Relaxed structures: RbPrS2

Biaxial strain was applied to RbPrS2 in the (0001) plane. Positive strain is tensile. The atoms and the rest of the lattice relaxed, so that the only stress is the imposed one.

RbPrS2 (R-3m), spin-polarized, relaxed in PBEsol (VASP):
{"group": "R-3m", "cell": {"a": 4.149, "c": 22.667}, "sites": [["Pr", "3b", 0, 0, 0.5], ["Rb", "3a", 0, 0, 0], ["S", "6c", 0, 0, 0.2319]]}

RbPrS2 (R-3m), -0.75% biaxial strain in the (0001) plane, spin-polarized, relaxed in PBEsol (VASP):
{"group": "R-3m", "cell": {"a": 4.117, "c": 22.787}, "sites": [["Pr", "3b", 0, 0, 0.5], ["Rb", "3a", 0, 0, 0], ["S", "6c", 0, 0, 0.2322]]}

RbPrS2 (R-3m), +1.5% biaxial strain in the (0001) plane, other dimensions held, spin-polarized, relaxed in PBEsol (VASP):
{"group": "R-3m", "cell": {"a": 4.211, "c": 22.667}, "sites": [["Pr", "3b", 0, 0, 0.5], ["Rb", "3a", 0, 0, 0], ["S", "6c", 0, 0, 0.2311]]}
